Relaxed structures: TaNbC

The Nb and Ta atoms of TaNbC were arranged in different patterns on the sites that they share. All patterns used one cell of 9 atoms with 6 of these sites, and the atoms and the lattice relaxed.

TaNbC (P3m1), P3m1 order with 33% unlike pairs, relaxed in r2SCAN (VASP):
{"group": "P3m1", "cell": {"a": 3.123, "c": 14.886}, "sites": [["C", "1a", 0, 0, 0.0011], ["C", "1a", 0, 0, 0.3316], ["C", "1a", 0, 0, 0.6678], ["Nb", "1b", "1/3", "2/3", 0.4163], ["Nb", "1c", "2/3", "1/3", 0.583], ["Nb", "1c", "2/3", "1/3", 0.9164], ["Ta", "1b", "1/3", "2/3", 0.0843], ["Ta", "1b", "1/3", "2/3", 0.7511], ["Ta", "1c", "2/3", "1/3", 0.2484]]}

TaNbC (P3m1), P3m1 order with 33% unlike pairs, relaxed in PBEsol (Quantum ESPRESSO):
{"group": "P3m1", "cell": {"a": 3.101, "c": 14.806}, "sites": [["C", "1a", 0, 0, 0.0008], ["C", "1a", 0, 0, 0.332], ["C", "1a", 0, 0, 0.6675], ["Nb", "1b", "1/3", "2/3", 0.4162], ["Nb", "1c", "2/3", "1/3", 0.5832], ["Nb", "1c", "2/3", "1/3", 0.9166], ["Ta", "1b", "1/3", "2/3", 0.0841], ["Ta", "1b", "1/3", "2/3", 0.7509], ["Ta", "1c", "2/3", "1/3", 0.2487]]}

TaNbC (P3m1), P3m1 order with 50% unlike pairs, relaxed in r2SCAN (VASP):
{"group": "P3m1", "cell": {"a": 3.123, "c": 4.962}, "sites": [["C", "1a", 0, 0, 0.0004], ["Nb", "1b", "1/3", "2/3", 0.2551], ["Ta", "1c", "2/3", "1/3", 0.751]]}

TaNbC (P3m1), P3m1 order with 50% unlike pairs, relaxed in PBEsol (Quantum ESPRESSO):
{"group": "P3m1", "cell": {"a": 3.101, "c": 4.936}, "sites": [["C", "1a", 0, 0, 0.0011], ["Nb", "1b", "1/3", "2/3", 0.2542], ["Ta", "1c", "2/3", "1/3", 0.7513]]}

TaNbC (P3m1), P3m1 order with 17% unlike pairs, relaxed in r2SCAN (VASP):
{"group": "P3m1", "cell": {"a": 3.123, "c": 14.885}, "sites": [["C", "1a", 0, 0, 0.0002], ["C", "1a", 0, 0, 0.3336], ["C", "1a", 0, 0, 0.669], ["Nb", "1b", "1/3", "2/3", 0.4175], ["Nb", "1c", "2/3", "1/3", 0.2495], ["Nb", "1c", "2/3", "1/3", 0.5842], ["Ta", "1b", "1/3", "2/3", 0.0843], ["Ta", "1b", "1/3", "2/3", 0.7522], ["Ta", "1c", "2/3", "1/3", 0.9161]]}

TaNbC (P3m1), P3m1 order with 17% unlike pairs, relaxed in PBEsol (Quantum ESPRESSO):
{"group": "P3m1", "cell": {"a": 3.101, "c": 14.807}, "sites": [["C", "1a", 0, 0, 0.0003], ["C", "1a", 0, 0, 0.3337], ["C", "1a", 0, 0, 0.6685], ["Nb", "1b", "1/3", "2/3", 0.4173], ["Nb", "1c", "2/3", "1/3", 0.25], ["Nb", "1c", "2/3", "1/3", 0.5843], ["Ta", "1b", "1/3", "2/3", 0.0843], ["Ta", "1b", "1/3", "2/3", 0.7519], ["Ta", "1c", "2/3", "1/3", 0.9163]]}
